Crystal record: Ge4Si5C5 (Cm)

The starting structure is that of Si (Fd-3m), with 5/14 of the Si replaced by C and 2/7 of the Si replaced by Ge in one ordered arrangement.

r2SCAN: meta-GGA DFT (VASP), gave the structure
PBE: plane-wave DFT (GPAW), relaxed for itself

Computing times, on virtual CPUs of a shared server
Method | k-points | One run
r2SCAN (VASP) | 10×10×4 | not given
r2SCAN (GPAW) | 10×10×4 | 8.5 min on 8 CPUs
PBE (GPAW) | 10×10×4 | 4.7 min on 8 CPUs
TPSS (VASP) | 10×10×4 | not given
One run is the wall time to compute the 14-atom cell from scratch, at fixed geometry with those k-points, plus any analysis of its bands, orbitals and charges, which differs between methods.

The density of states is a broadened average over interpolated bands, and can be 20% or more from the value at the Fermi level itself. The formation energy's elemental references include diamond-cubic C. The k-mesh alone can make changes of about 3% in the density of states, so its trend here is hardly resolved.

Property | Method and value
Formation energy (eV/atom) | r2SCAN gives 0.470, PBE gives 0.465
Volume per atom (Å³) | r2SCAN gives 13.69, PBE gives 13.88
Density of states within 0.4 eV of E_F (states/eV per atom) | r2SCAN gives 0.09, PBE gives 0.16

It has no band gap in r2SCAN. The tight-binding model GFN1-xTB disagrees on the density of states within 0.4 eV of E_F, giving 0.28 states/eV per atom.

At 0 K, the machine-learned potential PET-OMat-S finds a vibration that is very soft or unstable. In r2SCAN it is unstable against its elements.

data_Ge4Si5C5
_symmetry_space_group_name_H-M 'Cm'
_symmetry_Int_Tables_number 8
_cell_length_a 15.372
_cell_length_b 3.308
_cell_length_c 8.082
_cell_angle_alpha 90
_cell_angle_beta 111.16
_cell_angle_gamma 90
loop_
_atom_site_label
_atom_site_fract_x
_atom_site_fract_y
_atom_site_fract_z
C1 0.5542 0 0.9593
C2 0.4552 0 0.7967
C3 0.1253 0 0.6863
C4 0.0244 0 0.5288
C5 0.5652 0 0.1683
Si1 0.2686 0 0.1009
Si2 0.1153 0 0.9176
Si3 0.6903 0 0.655
Si4 0.4613 0 0.5638
Si5 0.3011 0 0.3938
Ge1 0.8603 0 0.0664
Ge2 0.8713 0 0.7854
Ge3 0.6912 0 0.3674
Ge4 0.0163 0 0.2601